Crystal record: Cd2Hg2SeTe3 (Ima2)

This crystal was derived from Cd4SeTe3 (Amm2; itself made from CdTe by substitution) by replacing 50% of the Cd by Mg in an ordered pattern, then replacing Mg by Hg, then rearranging the Cd and Hg atoms into a pattern of space group Ima2.

How was it computed?
r2SCAN: meta-GGA DFT (VASP), gave the structure
HSE06: hybrid DFT (VASP), at the r2SCAN geometry

Computing times, on virtual CPUs of a shared Intel Xeon server
Method | k-points | One run
r2SCAN (VASP) | 4×4×4 | not given
r2SCAN (GPAW) | 4×4×4 | 30 min on 8 CPUs
TM (VASP) | 4×4×4 | not given
HSE06 (VASP) | 2×2×2 | not given
revPBE0 (VASP) | 2×2×2 | not given
One run is the wall time to compute the 16-atom cell from scratch, at fixed geometry with those k-points, plus any analysis of its bands, orbitals and charges, which differs between methods.

Spin-orbit coupling is left out of the properties listed below, though the crystal holds Hg and Te.

What does the calculation predict?
Method | Band gap (eV) | Formation energy (eV/atom) | Volume per atom (Å³)
r2SCAN | 0.00 | −0.386 | 33.89
HSE06 | 0.31 | n/a | n/a

It has no band gap in r2SCAN. revPBE0 typically makes a semiconductor's gap 0.6 eV too wide. The hybrid revPBE0 in the program VASP disagrees on the band gap, giving 1.02 eV. PBEsol in the program Quantum ESPRESSO disagrees on the formation energy, giving −0.258 eV/atom.

What is known of its stability?
At 0 K, the machine-learned potential PET-OMat-S finds no imaginary vibration at the zone centre. In r2SCAN another ordering, of space group Cm, lies 8 meV/atom lower.

Where are the atoms?
The crystal is orthorhombic (Ima2). Its primitive cell in extended XYZ format, in Å:
16
Lattice="4.5804 -4.5761 6.467 -4.5804 4.5761 6.467 -4.5804 -4.5761 6.467" pbc="T T T"
Se 0 -0.02 4.863
Se 0 -4.556 11.33
Cd -4.58 -2.409 9.792
Cd -6.871 0 12.92
Cd -2.29 0 12.92
Cd 0 -6.744 9.792
Hg 0 -2.363 9.712
Hg -2.29 -4.576 12.852
Hg -2.29 0 6.385
Hg 0 -2.213 3.245
Te -2.315 -2.285 14.552
Te -6.846 -2.285 14.552
Te -4.58 -4.57 17.762
Te -4.58 -0.006 11.295
Te -2.266 -6.867 14.552
Te -2.315 -2.291 8.085